Relaxed structures: TaSe2

In TaSe2, every Ta atom was replaced by V or Nb. Each began in the structure of TaSe2, and the atoms and the lattice relaxed within its symmetry.

TaSe2 (R3m), relaxed in rev-vdW-DF2 (VASP):
{"group": "R3m", "cell": {"a": 3.46, "c": 37.717}, "sites": [["Se", "3a", 0, 0, 0.2888], ["Se", "3a", 0, 0, 0.456], ["Se", "3a", 0, 0, 0.5448], ["Se", "3a", 0, 0, 0.7107], ["Ta", "3a", 0, 0, 0.8338], ["Ta", "3a", 0, 0, 0.9997]]}

VSe2 (R3m), spin-polarized, relaxed in rev-vdW-DF2 (VASP):
{"group": "R3m", "cell": {"a": 3.322, "c": 36.922}, "sites": [["Se", "3a", 0, 0, 0.2905], ["Se", "3a", 0, 0, 0.4574], ["Se", "3a", 0, 0, 0.5433], ["Se", "3a", 0, 0, 0.7091], ["V", "3a", 0, 0, 0.8338], ["V", "3a", 0, 0, 0.9997]]}

NbSe2 (R3m), relaxed in rev-vdW-DF2 (VASP):
{"group": "R3m", "cell": {"a": 3.456, "c": 37.441}, "sites": [["Nb", "3a", 0, 0, 0.834], ["Nb", "3a", 0, 0, 0.9996], ["Se", "3a", 0, 0, 0.2881], ["Se", "3a", 0, 0, 0.4557], ["Se", "3a", 0, 0, 0.5452], ["Se", "3a", 0, 0, 0.7112]]}

VSe2 (R3m), held on the lattice of TaSe2, spin-polarized, relaxed in rev-vdW-DF2 (VASP):
{"group": "R3m", "cell": {"a": 3.46, "c": 37.716}, "sites": [["Se", "3a", 0, 0, 0.2924], ["Se", "3a", 0, 0, 0.459], ["Se", "3a", 0, 0, 0.5419], ["Se", "3a", 0, 0, 0.7069], ["V", "3a", 0, 0, 0.8339], ["V", "3a", 0, 0, 0.9996]]}
